Relaxed structures: Ge2N2O

Films of Ge2N2O with (010) faces were cut to different thicknesses. Each has the bulk's composition, and bare surfaces. The in-plane lattice was held at the bulk's, and all atoms relaxed.

The (010) surface of Ge2N2O (Cmc21), 5.8 Å film, relaxed in PBE (GPAW):
20
Lattice="9.4591 0 0 0 5.1925 0 0 0 17.3539" pbc="T T F"
O 0 1.803 6.514
N 1.829 4.495 6.48
N 7.63 4.495 6.48
Ge 1.569 0.992 6.87
Ge 7.89 0.992 6.87
O 4.73 4.2 7.271
Ge 3.028 3.83 7.705
Ge 6.431 3.83 7.705
N 2.7 1.999 7.91
N 6.759 1.999 7.91
N 2.7 4.595 9.444
N 6.759 4.595 9.444
Ge 3.028 1.234 9.649
Ge 6.431 1.234 9.649
O 4.73 1.603 10.083
Ge 1.569 3.589 10.484
Ge 7.89 3.589 10.484
O 0 4.399 10.84
N 1.829 1.898 10.874
N 7.63 1.898 10.874

The (010) surface of Ge2N2O (Cmc21), 8.8 Å film, relaxed in PBE (GPAW):
30
Lattice="9.4591 0 0 0 5.1925 0 0 0 20.2776" pbc="T T F"
O 0 1.787 6.449
N 1.838 4.485 6.469
N 7.621 4.485 6.469
Ge 1.547 0.971 6.867
Ge 7.912 0.971 6.867
O 4.73 4.092 7.191
Ge 3.028 3.823 7.706
Ge 6.432 3.823 7.706
N 2.64 2 7.934
N 6.819 2 7.934
N 2.818 4.559 9.446
N 6.641 4.559 9.446
Ge 3.064 1.198 9.586
Ge 6.395 1.198 9.586
O 4.73 1.703 10.044
O 0 4.299 10.233
Ge 1.666 3.794 10.692
Ge 7.793 3.794 10.692
N 1.911 1.963 10.832
N 7.548 1.963 10.832
N 2.09 4.596 12.343
N 7.37 4.596 12.343
Ge 1.702 1.227 12.572
Ge 7.757 1.227 12.572
O 0 1.496 13.087
Ge 3.183 3.567 13.41
Ge 6.277 3.567 13.41
N 2.892 1.888 13.809
N 6.567 1.888 13.809
O 4.73 4.383 13.828

The (010) surface of Ge2N2O (Cmc21), 11.7 Å film, relaxed in PBE (GPAW):
40
Lattice="9.4591 0 0 0 5.1925 0 0 0 23.2014" pbc="T T F"
O 0 1.775 6.432
N 1.843 4.478 6.463
N 7.616 4.478 6.463
Ge 1.544 0.962 6.863
Ge 7.915 0.962 6.863
O 4.73 4.068 7.184
Ge 3.027 3.814 7.705
Ge 6.432 3.814 7.705
N 2.623 1.995 7.94
N 6.836 1.995 7.94
N 2.823 4.552 9.445
N 6.636 4.552 9.445
Ge 3.073 1.186 9.578
Ge 6.386 1.186 9.578
O 4.73 1.708 10.018
O 0 4.228 10.139
Ge 1.663 3.793 10.685
Ge 7.796 3.793 10.685
N 1.949 1.965 10.843
N 7.51 1.965 10.843
N 1.949 4.562 12.358
N 7.51 4.562 12.358
Ge 1.663 1.196 12.516
Ge 7.796 1.196 12.516
O 0 1.632 13.062
O 4.73 4.304 13.183
Ge 3.073 3.783 13.624
Ge 6.386 3.783 13.624
N 2.823 1.955 13.757
N 6.636 1.955 13.757
N 2.623 4.592 15.262
N 6.836 4.592 15.262
Ge 3.027 1.218 15.496
Ge 6.432 1.218 15.496
O 4.73 1.472 16.018
Ge 1.544 3.558 16.338
Ge 7.915 3.558 16.338
N 1.843 1.881 16.738
N 7.616 1.881 16.738
O 0 4.371 16.769
